Pb2HfTiO6 (P4/mmm)

Pb2HfTiO6 was modelled from Pb2ZrTiO6 (P4/mmm; itself made from PbTiO3 by substitution) by replacing Zr by Hf.

Method
Structure relaxed by PBEsol in the program VASP. Also run on that structure: rSCAN (VASP). Relaxed separately: the machine-learned potential MACE-MPA-0.

Computing times, on virtual CPUs of a shared server
Method | k-points | One run
PBEsol (VASP) | 6×6×3 | 1.7 min on 1 CPU
rSCAN (VASP) | 6×6×3 | 3.3 min on 1 CPU
MACE-MPA-0 | n/a | under 1 s on 1 CPU
One run is the wall time to compute the 10-atom cell from scratch, at fixed geometry with those k-points, plus any analysis of its bands, orbitals and charges, which differs between methods.

A machine-learned potential finds that this structure, once disturbed, distorts and gains at least 34 meV per atom. Spin-orbit coupling is left out of the properties listed below, though the crystal holds Pb.

Structure
The crystal is tetragonal (P4/mmm). Its primitive cell in JSON:
{"lattice_angstrom": [[4.0353, 0.0, 0.0], [0.0, 4.0353, 0.0], [0.0, 0.0, 7.9848]], "species": ["O", "O", "O", "O", "O", "O", "Ti", "Hf", "Pb", "Pb"], "fractional": [[0.5, 0.5, 0.7605], [0.5, 0.0, 0.5], [0.0, 0.5, 0.5], [0.5, 0.5, 0.2395], [0.5, 0.0, 0.0], [0.0, 0.5, 0.0], [0.5, 0.5, 0.0], [0.5, 0.5, 0.5], [0.0, 0.0, 0.7619], [0.0, 0.0, 0.2381]]}

Properties
Property | PBEsol | MACE-MPA-0 | rSCAN
Band gap (eV) | 1.61 | n/a | 1.97
Formation energy (eV/atom) | −2.503 | −2.562 | n/a
Volume per atom (Å³) | 13.00 | 13.51 | n/a
Harmonic-mean hole mass (m_e) | 0.43 | n/a | n/a

In PBEsol the gap is direct; the valence edge is mainly O p and Pb s; the conduction edge is mainly Ti d.

Stability
At 0 K, MACE-MPA-0 finds it unstable, with imaginary vibration at the zone centre (down to 201i cm⁻¹).